Crystal record: TaMnCoAl (F-43m)

TaMnCoAl was built from NbMnCoAl (F-43m; itself made from NbOs2Al by substitution) by replacing Nb by Ta.

Method
We optimised the atoms and lattice with plane-wave PBE in VASP, keeping the symmetry. For comparison we relaxed it with the machine-learned potential SevenNet-0, rSCAN (VASP) and LDA (GPAW).

Computing times, on virtual CPUs of a shared server
Method | k-points | One run
PBE (VASP) | 11×11×11 | not given
LDA (GPAW) | 11×11×11 | 40 s on 2 CPUs
rSCAN (VASP) | 11×11×11 | not given
G0W0@PBE (ABINIT) | 5×5×5 | not given
SevenNet-0 | n/a | under 1 s on 1 CPU
One run is the wall time to compute the 4-atom cell from scratch, at fixed geometry with those k-points, plus any analysis of its bands, orbitals and charges, which differs between methods.

The properties listed below are for a state with no moment on Co or Mn. The formation energy's elemental references include antiferromagnetic fcc Mn. A review of the runs doubts the band gap from G0W0@PBE (ABINIT), as the step to a band edge, which was taken from another method's bands, may not hold here.

Structure
The crystal is cubic (F-43m). Its primitive cell in POSCAR format:
TaMnCoAl
1.0
0 2.97 2.97
2.97 0 2.97
2.97 2.97 0
Al Mn Co Ta
1 1 1 1
Direct
0.5 0.5 0.5
0.25 0.25 0.25
0.75 0.75 0.75
0 0 0

Stability
At 0 K, PBE finds no imaginary vibration at the zone centre.

Properties
Band gap (eV): PBE gives 0.15, rSCAN gives 0.41, LDA gives 0.07
Formation energy (eV/atom): PBE gives −0.403, SevenNet-0 gives −0.432, LDA gives −0.428
Volume per atom (Å³): PBE gives 13.10, SevenNet-0 gives 13.35, rSCAN gives 12.80, LDA gives 12.39
Bulk modulus (GPa): SevenNet-0 gives 196
Harmonic-mean electron mass (m_e): rSCAN gives 1.030
Harmonic-mean hole mass (m_e): rSCAN gives 0.65
Shear modulus (GPa): SevenNet-0 gives 55
Debye temperature from elasticity (K): SevenNet-0 gives 331
Highest TO phonon at Γ (cm⁻¹): PBE gives 325, SevenNet-0 gives 273, LDA gives 342

The PBE gap is so narrow that the bands may be crossed or inverted.